Relaxed structures: HfZr

In HfZr, every Zr atom was replaced by Mg, V or Lu. Each began in the structure of HfZr, and the atoms and the lattice relaxed within its symmetry.

HfMg (P-6m2), relaxed in PBE (GPAW):
{"group": "P-6m2", "cell": {"a": 3.049, "c": 5.462}, "sites": [["Hf", "1d", "1/3", "2/3", 0.5], ["Mg", "1a", 0, 0, 0]]}

HfV (P-6m2), spin-polarized, unstable to distortion according to a learned potential, relaxed in PBE (GPAW):
{"group": "P-6m2", "cell": {"a": 3.105, "c": 4.478}, "sites": [["Hf", "1d", "1/3", "2/3", 0.5], ["V", "1a", 0, 0, 0]]}
